Relaxed structures: ZrSe2

In ZrSe2, every Zr atom was replaced by Ti, Sn or Hf. Each began in the structure of ZrSe2, and the atoms and the lattice relaxed within its symmetry.

TiSe2 (P42/nmc), unstable to distortion according to a learned potential, relaxed in PBE (VASP):
{"group": "P4_2/nmc", "origin": 2, "cell": {"a": 4.466, "c": 6.482}, "sites": [["Se", "4d", 0.25, 0.25, 0.0523], ["Ti", "2b", 0.25, 0.75, 0.75]]}

SnSe2 (P42/nmc), held on the lattice of ZrSe2, relaxed in PBE (VASP):
{"group": "P4_2/nmc", "origin": 2, "cell": {"a": 4.653, "c": 6.729}, "sites": [["Se", "4d", 0.25, 0.25, 0.0617], ["Sn", "2b", 0.25, 0.75, 0.75]]}
